RuNi5Cu2 (P-6m2)

RuNi5Cu2 was built from RuCo5Cu2 (P-6m2; itself made from Co by substitution) by replacing Co by Ni.

PBEsol: plane-wave DFT (Quantum ESPRESSO), gave the structure
PET-OMat-S: machine-learned potential, relaxed for itself
r2SCAN: meta-GGA DFT (VASP), at the PBEsol geometry
GAM: plane-wave DFT (VASP), at the PBEsol geometry

Computing times, on virtual CPUs of a shared AMD EPYC server
Method | k-points | One run
PBEsol (Quantum ESPRESSO) | 16×16×2 | 17 min on 8 CPUs
GAM (VASP) | 16×16×2 | not given
r2SCAN (VASP) | 16×16×2 | not given
PET-OMat-S | n/a | under 1 s on 1 CPU
One run is the wall time to compute the 8-atom cell from scratch, at fixed geometry with those k-points, plus any analysis of its bands, orbitals and charges, which differs between methods.

GAM is a nonseparable gradient functional of the Minnesota family, made for molecules, including those with transition metals. The density of states is a broadened average over interpolated bands, and can be 20% or more from the value at the Fermi level itself. The spins were started parallel, and another order may lie lower.

The crystal is hexagonal (P-6m2). Its primitive cell in POSCAR format:
RuNi5Cu2
1.0
1.2549 0 2.1736
1.2549 0 -2.1736
0 16.3542 0
Ni Cu Ru
5 2 1
Direct
0.3333 0.6667 0.8797
0.6667 0.3333 0
0.3333 0.6667 0.1203
0.6667 0.3333 0.2404
0.6667 0.3333 0.7596
0.3333 0.6667 0.3651
0.3333 0.6667 0.6349
0.6667 0.3333 0.5

At 0 K, PET-OMat-S finds no imaginary vibration at the zone centre. In PBEsol it is unstable against its elements.

Property | Method and value
Formation energy (eV/atom) | PBEsol gives 0.139, PET-OMat-S gives 0.128
Spin moment per atom (μB) | PBEsol gives 0.40, r2SCAN gives 0.56, GAM gives 0.49
Volume per atom (Å³) | PBEsol gives 11.15, PET-OMat-S gives 11.57
Bulk modulus (GPa) | PET-OMat-S gives 194
Density of states at E_F (states/eV per atom) | PBEsol gives 1.62, r2SCAN gives 1.22, GAM gives 1.61

It has no band gap in PBEsol, and the states at the Fermi level are mainly Ni d.